Relaxed structures: HfZrSi2S2

In HfZrSi2S2, a fraction x of the S atoms was replaced by Se. Every composition used one cell of 12 atoms with 4 of these sites, and the atoms and the lattice relaxed.

HfZrSi2S2 (P4mm), relaxed in PBE:
{"group": "P4mm", "cell": {"a": 3.536, "c": 8.138}, "sites": [["Hf", "1a", 0, 0, 0.7325], ["S", "1a", 0, 0, 0.3806], ["S", "1b", 0.5, 0.5, 0.622], ["Si", "2c", 0, 0.5, 0.9986], ["Zr", "1b", 0.5, 0.5, 0.2676]]}

HfZrSi2SeS (P4mm), relaxed in PBE:
{"group": "P4mm", "cell": {"a": 3.541, "c": 8.604}, "sites": [["Hf", "1b", 0.5, 0.5, 0.7436], ["S", "1a", 0, 0, 0.6383], ["Se", "1b", 0.5, 0.5, 0.3794], ["Si", "2c", 0, 0.5, 0.9958], ["Zr", "1a", 0, 0, 0.2472]]}

HfZrSi2Se2 (P4mm), relaxed in PBE:
{"group": "P4mm", "cell": {"a": 3.569, "c": 8.945}, "sites": [["Hf", "1a", 0, 0, 0.7596], ["Se", "1a", 0, 0, 0.3659], ["Se", "1b", 0.5, 0.5, 0.6356], ["Si", "2c", 0, 0.5, 0.9989], ["Zr", "1b", 0.5, 0.5, 0.2411]]}
